Orthorhombic ZrNiB from first principles

The starting structure is that of TaCoB (Pmmn), with Co replaced by Ni, and Ta replaced by Zr.

VASP relaxed the atoms and the lattice in PBE, with PBE PAW potentials (B, Ni_pv, Zr_sv), a 520 eV cutoff, Gaussian smearing of 0.1 eV and 8×2×5 k-points along the computed cell's own vectors. The spins are collinear and spin–orbit coupling is left out, so no moment has an orbital part. An atom's moment is the part within a sphere round it, so the atoms' moments needn't add up to the cell's.

Computing times, on virtual CPUs of a shared Intel Xeon server
Method | k-points | Work | Runs | Total CPU time
PBE (VASP) | 8×2×5 | 1 cell of 30 atoms, relaxed | 5 | 16 h
A total includes any relaxation, mostly from another method's geometry, and further runs for band edges, spin states, other properties or references, whose cells and meshes can differ.

The PBE formation energy is against the pure elements, each relaxed by the same method, and has no fitted corrections. In a test on known compounds, such values lay typically 0.05 eV per atom from measured enthalpies, and over 0.18 in one case of ten. It doesn't show whether the crystal is stable against other compounds.

Net spin moment of the 30-atom cell: PBE gives 0.00 μB
Formation energy: PBE gives −0.582 eV/atom
Volume: PBE gives 12.34 Å³ per atom

In PBE the state given has no atom with a moment of 0.1 μB or more, and no gap or one of under 0.1 eV. Its spins started with sizes of 1.5 μB on Ni. The crystal was first relaxed from a start with parallel spins, and two other patterns of signs were then tried at that geometry. Both ended with much the same moments as the first. An order that wasn't tried may lie lower. The relaxation kept the symmetry of the atoms and their starting spins. Any distortions of under 0.02 Å were then averaged out.

The crystal is orthorhombic (Pmmn). Its 30-atom cell in fractional coordinates:
a, b, c = 3.419, 17.718, 6.113 Å; α, β, γ = 90°, 90°, 90°
B 0 0.206 0.7728
B 0 0.794 0.7728
B 0.5 0.294 0.2272
B 0.5 0.706 0.2272
B 0 0.1004 0.2679
B 0 0.8996 0.2679
B 0.5 0.3996 0.7321
B 0.5 0.6004 0.7321
B 0 0.5 0.228
B 0.5 0 0.772
Ni 0 0.2272 0.1435
Ni 0 0.7728 0.1435
Ni 0.5 0.2728 0.8565
Ni 0.5 0.7272 0.8565
Ni 0 0.0704 0.6522
Ni 0 0.9296 0.6522
Ni 0.5 0.4296 0.3478
Ni 0.5 0.5704 0.3478
Ni 0 0 0.0045
Ni 0.5 0.5 0.9955
Zr 0 0.3225 0.5269
Zr 0 0.6775 0.5269
Zr 0.5 0.1775 0.4731
Zr 0.5 0.8225 0.4731
Zr 0 0.3752 0.023
Zr 0 0.6248 0.023
Zr 0.5 0.1248 0.977
Zr 0.5 0.8752 0.977
Zr 0 0.5 0.6439
Zr 0.5 0 0.3561

Spin moments in μB, in the same order of atoms:
PBE: 0.00 0.00 0.00 0.00 0.00 0.00 0.00 0.00 0.00 0.00 0.00 0.00 0.00 0.00 0.00 0.00 0.00 0.00 0.00 0.00 0.00 0.00 0.00 0.00 0.00 0.00 0.00 0.00 0.00 0.00